Relaxed structures: Ba2Sr3In5Sn

One point defect at a time was put into Ba2Sr3In5Sn: Sr vacancy (14-fold site); Sn-on-In antisite (10-fold site). The perfect cell has 33 atoms. Its lattice was held, and the atoms relaxed.

Ba2Sr3In5Sn (P-6m2), relaxed in r2SCAN:
{"group": "P-6m2", "cell": {"a": 6.196, "c": 11.291}, "sites": [["Ba", "2g", 0, 0, 0.194], ["In", "2i", "2/3", "1/3", 0.2951], ["In", "3k", 0.3185, 0.1593, 0.5], ["Sn", "1c", "1/3", "2/3", 0], ["Sr", "1e", "2/3", "1/3", 0], ["Sr", "2h", "1/3", "2/3", 0.324]]}

Ba2Sr3In5Sn (P-6m2), relaxed in PBEsol:
{"group": "P-6m2", "cell": {"a": 6.118, "c": 11.137}, "sites": [["Ba", "2g", 0, 0, 0.1944], ["In", "2i", "2/3", "1/3", 0.2923], ["In", "3k", 0.3193, 0.1597, 0.5], ["Sn", "1c", "1/3", "2/3", 0], ["Sr", "1e", "2/3", "1/3", 0], ["Sr", "2h", "1/3", "2/3", 0.3235]]}

A neutral Sr vacancy (14-fold site) in Ba2Sr3In5Sn (P-6m2), 33-atom cell, relaxed in r2SCAN:
{"group": "P31m", "cell": {"a": 10.732, "c": 11.291}, "sites": [["Ba", "3c", 0, 0.272, 0.2044], ["Ba", "3c", 0, 0.3147, 0.8125], ["In", "3c", 0, 0.4877, 0.5033], ["In", "3c", 0, 0.6526, 0.2983], ["In", "3c", 0, 0.6626, 0.7067], ["In", "6d", 0.1647, 0.3367, 0.5005], ["Sn", "1a", 0, 0, 0.9782], ["Sn", "2b", "1/3", "2/3", 0.9957], ["Sr", "1a", 0, 0, 0.6351], ["Sr", "2b", "1/3", "2/3", 0.3128], ["Sr", "2b", "1/3", "2/3", 0.6802], ["Sr", "3c", 0, 0.6432, 0.0021]]}

A neutral Sr vacancy (14-fold site) in Ba2Sr3In5Sn (P-6m2), 33-atom cell, relaxed in PBEsol:
{"group": "P31m", "cell": {"a": 10.597, "c": 11.137}, "sites": [["Ba", "3c", 0, 0.2751, 0.2041], ["Ba", "3c", 0, 0.3173, 0.8118], ["In", "3c", 0, 0.488, 0.5041], ["In", "3c", 0, 0.6516, 0.2952], ["In", "3c", 0, 0.6639, 0.7095], ["In", "6d", 0.1645, 0.336, 0.5], ["Sn", "1a", 0, 0, 0.9772], ["Sn", "2b", "1/3", "2/3", 0.9958], ["Sr", "1a", 0, 0, 0.6391], ["Sr", "2b", "1/3", "2/3", 0.3142], ["Sr", "2b", "1/3", "2/3", 0.6797], ["Sr", "3c", 0, 0.6452, 0.002]]}

A neutral Sn-on-In antisite (10-fold site) in Ba2Sr3In5Sn (P-6m2), 33-atom cell, relaxed in r2SCAN:
{"group": "P31m", "cell": {"a": 10.732, "c": 11.291}, "sites": [["Ba", "3c", 0, 0.6658, 0.8072], ["Ba", "3c", 0, 0.6664, 0.1954], ["In", "1a", 0, 0, 0.7093], ["In", "2b", "1/3", "2/3", 0.2939], ["In", "2b", "1/3", "2/3", 0.7027], ["In", "3c", 0, 0.826, 0.5046], ["In", "6d", 0.1588, 0.6668, 0.498], ["Sn", "1a", 0, 0, 0.2952], ["Sn", "3c", 0, 0.3342, 0.9996], ["Sr", "1a", 0, 0, 0.0018], ["Sr", "2b", "1/3", "2/3", 0.999], ["Sr", "3c", 0, 0.3326, 0.3222], ["Sr", "3c", 0, 0.3344, 0.6757]]}

A neutral Sn-on-In antisite (10-fold site) in Ba2Sr3In5Sn (P-6m2), 33-atom cell, relaxed in PBEsol:
{"group": "P31m", "cell": {"a": 10.597, "c": 11.137}, "sites": [["Ba", "3c", 0, 0.666, 0.8067], ["Ba", "3c", 0, 0.6668, 0.1958], ["In", "1a", 0, 0, 0.712], ["In", "2b", "1/3", "2/3", 0.291], ["In", "2b", "1/3", "2/3", 0.7057], ["In", "3c", 0, 0.8263, 0.5045], ["In", "6d", 0.1593, 0.6667, 0.4981], ["Sn", "1a", 0, 0, 0.2926], ["Sn", "3c", 0, 0.3342, 0.9995], ["Sr", "1a", 0, 0, 0.002], ["Sr", "2b", "1/3", "2/3", 0.9989], ["Sr", "3c", 0, 0.3326, 0.3219], ["Sr", "3c", 0, 0.3344, 0.6762]]}
